Crystal record: In4Ga3P5Bi2 (R3m)

In4Ga3P5Bi2 was built from In4Ga3P5Sb2 (R3m; itself made from InP by substitution) by replacing Sb by Bi.

How was it computed?
r2SCAN: meta-GGA DFT (VASP), gave the structure
PBEsol: plane-wave DFT (VASP), relaxed for itself
PET-OMat-S: machine-learned potential, relaxed for itself

Computing times, on virtual CPUs of a shared Intel Xeon server
Method | k-points | One run
r2SCAN (VASP) | 9×9×9 | 5.4 min on 16 CPUs
PBEsol (VASP) | 9×9×9 | 3.7 min on 16 CPUs
PET-OMat-S | n/a | under 1 s on 1 CPU
One run is the wall time to compute the 14-atom cell from scratch, at fixed geometry with those k-points, plus any analysis of its bands, orbitals and charges, which differs between methods.

A machine-learned potential finds that this structure, once disturbed, distorts and gains at least 94 meV per atom. The formation energy's elemental references include orthorhombic P. The density of states is a broadened average over interpolated bands, and can be 20% or more from the value at the Fermi level itself.

Where are the atoms?
The crystal is trigonal (R3m). Its primitive cell in POSCAR format:
In4Ga3P5Bi2
1.0
-3.8186 0 0
1.9093 -3.307 0
1.9093 1.1023 24.1408
P Ga In Bi
5 3 4 2
Direct
0.8472 0.9236 0.7709
0.4353 0.2177 0.653
0.0099 0.505 0.5149
0.1307 0.0653 0.196
0.7134 0.3567 0.0701
0.0166 0.0083 0.0249
0.1389 0.5694 0.7083
0.4264 0.7132 0.1395
0.5545 0.2772 0.8317
0.7245 0.8623 0.5868
0.3044 0.1522 0.4566
0.8396 0.4198 0.2594
0.287 0.6435 0.9305
0.5716 0.7858 0.3575

What does the calculation predict?
Formation energy (eV/atom): r2SCAN gives −0.037, PBEsol gives −0.031, PET-OMat-S gives 0.007
Volume per atom (Å³): r2SCAN gives 21.78, PBEsol gives 21.25, PET-OMat-S gives 22.24
Density of states within 0.4 eV of E_F (states/eV per atom): r2SCAN gives 0.33, PBEsol gives 0.38

It has no band gap in r2SCAN.

What is known of its stability?
At 0 K, PET-OMat-S finds it unstable, with imaginary vibration at the zone centre (down to 35i cm⁻¹).